Crystal record: HfPbGeSiO8 (P2)

This crystal was built from SnGe2SiO8 (P2; itself made from GeO2 by substitution) by replacing 50% of the Ge by Pb in an ordered pattern, then replacing Sn by Hf.

GPAW relaxed the cell in PBEsol, with GPAW's PBE PAW data sets, plane waves to 800 eV, Gaussian smearing of 0.02 eV. That geometry also served for G0W0@PBE (VASP). A copy was also relaxed with the machine-learned potential MACE-MPA-0.

Computing times, on virtual CPUs of a shared server
Method | k-points | One run
PBEsol (GPAW) | 6×5×5 | 3 min on 4 CPUs
mBJ (VASP) | 6×5×5 | not given
HSEsol (VASP) | 3×3×3 | not given
G0W0@PBE (VASP) | 3×2×2 | not given
MACE-MPA-0 | n/a | under 1 s on 1 CPU
One run is the wall time to compute the 12-atom cell from scratch, at fixed geometry with those k-points, plus any analysis of its bands, orbitals and charges, which differs between methods.

The G0W0@PBE gap is rough, as its k-mesh is coarse. Spin-orbit coupling is left out of the properties listed below, though the crystal holds Pb.

Method | Band gap (eV) | Formation energy (eV/atom) | Volume per atom (Å³) | Bulk modulus (GPa)
PBEsol | 1.59 | −2.091 | 10.64 | n/a
G0W0@PBE | 2.66 | n/a | n/a | n/a
MACE-MPA-0 | n/a | −2.170 | 10.91 | 186

In PBEsol the gap is direct; the valence edge is mainly O p; the conduction edge is mainly Pb s, O p and O s.

At 0 K, MACE-MPA-0 finds no imaginary vibration in a supercell of 48 atoms.

The crystal is monoclinic (P2). Its primitive cell in extended XYZ format, in Å:
12
Lattice="4.5266 0 0.0414 0 5.6027 0 0.0464 0 5.0361" pbc="T T T"
O 3.369 0.75 4.188
O 1.196 2.11 3.493
O 3.377 2.11 1.585
O 1.204 0.75 0.889
O 3.547 5.097 1.848
O 1.323 3.227 0.807
O 3.25 3.227 4.27
O 1.026 5.097 3.23
Si 2.263 1.886 0.021
Pb 0 4.715 0
Ge 0.023 0.989 2.518
Hf 2.286 3.659 2.539